Relaxed structures: CdZn4S4Te

Biaxial strain was applied to CdZn4S4Te in the (0001) plane. Positive strain is tensile. Indices refer to the conventional cell of the ordered crystal (R3m). The atoms and the rest of the lattice relaxed, so that the only stress is the imposed one.

CdZn4S4Te (R3m), -2% biaxial strain in the (0001) plane, relaxed in PBE (VASP):
{"group": "R3m", "cell": {"a": 3.939, "c": 50.198}, "sites": [["Cd", "3a", 0, 0, 0.0015], ["S", "3a", 0, 0, 0.0843], ["S", "3a", 0, 0, 0.4794], ["S", "3a", 0, 0, 0.6893], ["S", "3a", 0, 0, 0.9506], ["Te", "3a", 0, 0, 0.2161], ["Zn", "3a", 0, 0, 0.1313], ["Zn", "3a", 0, 0, 0.2689], ["Zn", "3a", 0, 0, 0.5259], ["Zn", "3a", 0, 0, 0.7361]]}

CdZn4S4Te (R3m), -1% biaxial strain in the (0001) plane, relaxed in PBE (VASP):
{"group": "R3m", "cell": {"a": 3.979, "c": 49.871}, "sites": [["Cd", "3a", 0, 0, 0.9982], ["S", "3a", 0, 0, 0.0495], ["S", "3a", 0, 0, 0.311], ["S", "3a", 0, 0, 0.5207], ["S", "3a", 0, 0, 0.9159], ["Te", "3a", 0, 0, 0.7842], ["Zn", "3a", 0, 0, 0.2638], ["Zn", "3a", 0, 0, 0.4739], ["Zn", "3a", 0, 0, 0.7309], ["Zn", "3a", 0, 0, 0.8686]]}

CdZn4S4Te (R3m), +1% biaxial strain in the (0001) plane, relaxed in PBE (VASP):
{"group": "R3m", "cell": {"a": 4.059, "c": 49.259}, "sites": [["Cd", "3a", 0, 0, 0.0024], ["S", "3a", 0, 0, 0.0837], ["S", "3a", 0, 0, 0.479], ["S", "3a", 0, 0, 0.6885], ["S", "3a", 0, 0, 0.9503], ["Te", "3a", 0, 0, 0.2155], ["Zn", "3a", 0, 0, 0.1316], ["Zn", "3a", 0, 0, 0.2695], ["Zn", "3a", 0, 0, 0.5266], ["Zn", "3a", 0, 0, 0.7363]]}

CdZn4S4Te (R3m), +2% biaxial strain in the (0001) plane, relaxed in PBE (VASP):
{"group": "R3m", "cell": {"a": 4.099, "c": 48.964}, "sites": [["Cd", "3a", 0, 0, 0.9974], ["S", "3a", 0, 0, 0.0498], ["S", "3a", 0, 0, 0.3117], ["S", "3a", 0, 0, 0.5212], ["S", "3a", 0, 0, 0.9165], ["Te", "3a", 0, 0, 0.7847], ["Zn", "3a", 0, 0, 0.2636], ["Zn", "3a", 0, 0, 0.4732], ["Zn", "3a", 0, 0, 0.7303], ["Zn", "3a", 0, 0, 0.8683]]}

CdZn4S4Te (R3m), +2% biaxial strain in the (0001) plane, other dimensions held, relaxed in PBE (VASP):
{"group": "R3m", "cell": {"a": 4.099, "c": 49.561}, "sites": [["Cd", "3a", 0, 0, 0.9975], ["S", "3a", 0, 0, 0.0497], ["S", "3a", 0, 0, 0.3116], ["S", "3a", 0, 0, 0.521], ["S", "3a", 0, 0, 0.9163], ["Te", "3a", 0, 0, 0.7847], ["Zn", "3a", 0, 0, 0.2638], ["Zn", "3a", 0, 0, 0.4733], ["Zn", "3a", 0, 0, 0.7306], ["Zn", "3a", 0, 0, 0.8684]]}
